Tetragonal ZrTaB2 from first principles

ZrTaB2 was derived from ZrTaC2 (P4/mmm; itself made from TaC by substitution) by replacing C by B.

Method
We optimised the atoms and lattice with plane-wave r2SCAN in VASP, keeping the symmetry. For comparison we relaxed it with PBEsol (VASP) and the machine-learned potential MACE-MPA-0.

Computing times, on virtual CPUs of a shared server
Method | k-points | One run
r2SCAN (VASP) | 13×13×9 | not given
r2SCAN (GPAW) | 13×13×9 | 1.8 min on 4 CPUs
PBEsol (VASP) | 13×13×9 | not given
r2SCAN+rVV10 (VASP) | 13×13×9 | not given
MACE-MPA-0 | n/a | under 1 s on 1 CPU
One run is the wall time to compute the 4-atom cell from scratch, at fixed geometry with those k-points, plus any analysis of its bands, orbitals and charges, which differs between methods.

The density of states is a broadened average over interpolated bands, and can be 20% or more from the value at the Fermi level itself. The Fermi velocity is from interpolated bands, which at times puts it 10 to 20% too low.

Structure
The crystal is tetragonal (P4/mmm). Its primitive cell in extended XYZ format, in Å:
4
Lattice="3.3446 0 0 0 3.3446 0 0 0 4.7285" pbc="T T T"
B 0 0 2.364
B 1.672 1.672 0
Zr 1.672 1.672 2.364
Ta 0 0 0

Stability
At 0 K, MACE-MPA-0 finds no imaginary vibration in a supercell of 32 atoms.

Properties
Property | r2SCAN | PBEsol | MACE-MPA-0
Formation energy (eV/atom) | −0.581 | −0.546 | −0.521
Volume per atom (Å³) | 13.22 | 12.93 | 13.40
Bulk modulus (GPa) | n/a | n/a | 223
Density of states at E_F (states/eV per atom) | 0.30 | 0.32 | n/a
Mean Fermi velocity (10⁵ m/s) | 8.1 | 7.7 | n/a

It has no band gap in r2SCAN, and the states at the Fermi level are mainly Zr d and Ta d.

Experiment
A sample of this composition has been made, with a cell that fits Pnma (Talmy et al., 2021).